Relaxed structures: PtNi3Si4

Hydrostatic pressure was applied to PtNi3Si4. The atoms and the lattice relaxed at each pressure.

PtNi3Si4 (R3), at 3 GPa, relaxed in LDA (VASP):
{"group": "R3", "cell": {"a": 6.442, "c": 7.79}, "sites": [["Ni", "9b", 0.0409, 0.7641, 0.1133], ["Pt", "3a", 0, 0, 0.6489], ["Si", "3a", 0, 0, 0.3268], ["Si", "9b", 0.0938, 0.4035, 0.5614]]}

PtNi3Si4 (R3), at 6 GPa, relaxed in LDA (VASP):
{"group": "R3", "cell": {"a": 6.415, "c": 7.751}, "sites": [["Ni", "9b", 0.0408, 0.7632, 0.1134], ["Pt", "3a", 0, 0, 0.649], ["Si", "3a", 0, 0, 0.3264], ["Si", "9b", 0.0935, 0.4035, 0.5615]]}

PtNi3Si4 (R3), at 12 GPa, relaxed in LDA (VASP):
{"group": "R3", "cell": {"a": 6.368, "c": 7.679}, "sites": [["Ni", "9b", 0.0407, 0.7618, 0.1134], ["Pt", "3a", 0, 0, 0.6491], ["Si", "3a", 0, 0, 0.3258], ["Si", "9b", 0.0928, 0.4035, 0.5616]]}
